Relaxed structures: Sc4Cu2ZnAl

One point defect at a time was put into Sc4Cu2ZnAl: Cu vacancy; Zn-on-Cu antisite; Zn vacancy. The perfect cell has 32 atoms. Its lattice was held, and the atoms relaxed.

A neutral Cu vacancy in Sc4Cu2ZnAl (R-3m), 32-atom cell, relaxed in r2SCAN:
{"group": "R3m", "cell": {"a": 9.348, "c": 22.904}, "sites": [["Al", "3a", 0, 0, 0.4955], ["Al", "9b", 0.1712, 0.3424, 0.8347], ["Cu", "3a", 0, 0, 0.2371], ["Cu", "9b", 0.1718, 0.3435, 0.0906], ["Cu", "9b", 0.1728, 0.3455, 0.5811], ["Sc", "3a", 0, 0, 0.1173], ["Sc", "3a", 0, 0, 0.3707], ["Sc", "3a", 0, 0, 0.6279], ["Sc", "3a", 0, 0, 0.8725], ["Sc", "9b", 0.0017, 0.5008, 0.3732], ["Sc", "9b", 0.1681, 0.3361, 0.9613], ["Sc", "9b", 0.1699, 0.3398, 0.2124], ["Sc", "9b", 0.1704, 0.3409, 0.456], ["Zn", "3a", 0, 0, 0.9928], ["Zn", "9b", 0.1674, 0.3347, 0.3344]]}

A neutral Cu vacancy in Sc4Cu2ZnAl (R-3m), 32-atom cell, relaxed in PBEsol:
{"group": "R3m", "cell": {"a": 9.269, "c": 22.715}, "sites": [["Al", "3a", 0, 0, 0.5041], ["Al", "9b", 0.0097, 0.5048, 0.4986], ["Cu", "3a", 0, 0, 0.7625], ["Cu", "9b", 0.0092, 0.5046, 0.2428], ["Cu", "9b", 0.0114, 0.5057, 0.7525], ["Sc", "3a", 0, 0, 0.1278], ["Sc", "3a", 0, 0, 0.372], ["Sc", "3a", 0, 0, 0.6289], ["Sc", "3a", 0, 0, 0.8829], ["Sc", "9b", 0.0023, 0.5012, 0.372], ["Sc", "9b", 0.0066, 0.5033, 0.121], ["Sc", "9b", 0.0079, 0.504, 0.8773], ["Sc", "9b", 0.1676, 0.3353, 0.9599], ["Zn", "3a", 0, 0, 0.007], ["Zn", "9b", 0.0005, 0.5003, 0.9991]]}

A neutral Zn-on-Cu antisite in Sc4Cu2ZnAl (R-3m), 32-atom cell, relaxed in r2SCAN:
{"group": "R3m", "cell": {"a": 9.348, "c": 22.904}, "sites": [["Al", "3a", 0, 0, 0.4964], ["Al", "9b", 0.1697, 0.3394, 0.8342], ["Cu", "3a", 0, 0, 0.239], ["Cu", "9b", 0.1711, 0.3421, 0.0901], ["Cu", "9b", 0.1717, 0.3434, 0.5813], ["Sc", "3a", 0, 0, 0.1195], ["Sc", "3a", 0, 0, 0.3711], ["Sc", "3a", 0, 0, 0.6241], ["Sc", "3a", 0, 0, 0.8753], ["Sc", "9b", 0.1669, 0.3338, 0.4573], ["Sc", "9b", 0.168, 0.3359, 0.2121], ["Sc", "9b", 0.1682, 0.3364, 0.9609], ["Sc", "9b", 0.1697, 0.3394, 0.7061], ["Zn", "3a", 0, 0, 0.7476], ["Zn", "3a", 0, 0, 0.9944], ["Zn", "9b", 0.17, 0.3401, 0.3356]]}

A neutral Zn-on-Cu antisite in Sc4Cu2ZnAl (R-3m), 32-atom cell, relaxed in PBEsol:
{"group": "R3m", "cell": {"a": 9.269, "c": 22.715}, "sites": [["Al", "3a", 0, 0, 0.5035], ["Al", "9b", 0.006, 0.503, 0.4992], ["Cu", "3a", 0, 0, 0.7609], ["Cu", "9b", 0.0083, 0.5042, 0.2432], ["Cu", "9b", 0.0099, 0.5049, 0.7522], ["Sc", "3a", 0, 0, 0.125], ["Sc", "3a", 0, 0, 0.3759], ["Sc", "3a", 0, 0, 0.6287], ["Sc", "3a", 0, 0, 0.8806], ["Sc", "9b", 0.0006, 0.5003, 0.8759], ["Sc", "9b", 0.0025, 0.5013, 0.1212], ["Sc", "9b", 0.0032, 0.5016, 0.3726], ["Sc", "9b", 0.0059, 0.5029, 0.6271], ["Zn", "3a", 0, 0, 0.0057], ["Zn", "3a", 0, 0, 0.2523], ["Zn", "9b", 0.0069, 0.5035, 0.9977]]}

A neutral Zn vacancy in Sc4Cu2ZnAl (R-3m), 32-atom cell, relaxed in r2SCAN:
{"group": "R-3m", "cell": {"a": 9.348, "c": 22.904}, "sites": [["Al", "3b", 0, 0, 0.5], ["Al", "9d", 0, 0.5, 0.5], ["Cu", "6c", 0, 0, 0.2433], ["Cu", "18h", 0.0085, 0.5043, 0.2441], ["Sc", "6c", 0, 0, 0.1183], ["Sc", "6c", 0, 0, 0.3726], ["Sc", "18h", 0.0002, 0.5001, 0.1224], ["Sc", "18h", 0.0034, 0.5017, 0.6278], ["Zn", "9e", 0, 0.5, 0]]}

A neutral Zn vacancy in Sc4Cu2ZnAl (R-3m), 32-atom cell, relaxed in PBEsol:
{"group": "R-3m", "cell": {"a": 9.269, "c": 22.715}, "sites": [["Al", "3b", 0, 0, 0.5], ["Al", "9d", 0, 0.5, 0.5], ["Cu", "6c", 0, 0, 0.2432], ["Cu", "18h", 0.009, 0.5045, 0.2439], ["Sc", "6c", 0, 0, 0.118], ["Sc", "6c", 0, 0, 0.3725], ["Sc", "18h", 0.0003, 0.5001, 0.8776], ["Sc", "18h", 0.0041, 0.502, 0.6277], ["Zn", "9e", 0, 0.5, 0]]}
